Computed properties of PtBiSe (Pmn21)

This crystal was derived from PtSbSe (P213) by relaxing it anew from a structure of space group Pmn21, then replacing Sb by Bi.

We optimised the atoms and lattice with plane-wave r2SCAN in VASP, keeping the symmetry. We then ran the hybrid HSE06 (VASP) on the result. For comparison we relaxed it with PBEsol (VASP) and the machine-learned potential PET-MAD-S 1.6.

Computing times, on virtual CPUs of a shared Intel Xeon server
Method | k-points | One run
r2SCAN (VASP) | 9×7×6 | not given
r2SCAN (GPAW) | 9×7×6 | 1.8 min on 8 CPUs
PBEsol (VASP) | 9×7×6 | not given
rSCAN (VASP) | 9×7×6 | not given
HSE06 (VASP) | 8×6×6 | not given
PET-MAD-S 1.6 | n/a | under 1 s on 1 CPU
One run is the wall time to compute the 6-atom cell from scratch, at fixed geometry with those k-points, plus any analysis of its bands, orbitals and charges, which differs between methods. HSE06 (VASP) takes its exact exchange from every second k-point along each axis.

HSE06 tends to make a metal's bands too wide and its moments too large, so a GGA is often nearer to measurement. The density of states is a broadened average over interpolated bands, and can be 20% or more from the value at the Fermi level itself.

The crystal is orthorhombic (Pmn21). Its primitive cell in fractional coordinates:
a, b, c = 4.149, 5.312, 6.501 Å; α, β, γ = 90°, 90°, 90°
Se 0 0.4639 0.6323
Se 0.5 0.5361 0.1323
Bi 0 0.0349 0.3744
Bi 0.5 0.9651 0.8744
Pt 0 0.2683 0.9978
Pt 0.5 0.7317 0.4978

Property | r2SCAN | HSE06 | PBEsol | PET-MAD-S 1.6
Formation energy (eV/atom) | −0.368 | n/a | −0.334 | −0.364
Volume per atom (Å³) | 23.88 | n/a | 23.30 | 24.04
Bulk modulus (GPa) | n/a | n/a | 105 | 90
Density of states at E_F (states/eV per atom) | 0.53 | 0.44 | 0.53 | n/a
Shear modulus (GPa) | n/a | n/a | 30 | 25
Debye temperature from elasticity (K) | n/a | n/a | 189 | 175
Highest phonon at Γ (cm⁻¹) | n/a | n/a | 191 | 180

It has no band gap in r2SCAN, and the states at the Fermi level are mainly Pt d and Se p. It has none in HSE06 either.

A sample of this composition has been made, with a cell that fits P213 (quoted by Garcia i Sobany, 2009).

At 0 K, PBEsol finds no imaginary vibration at the zone centre.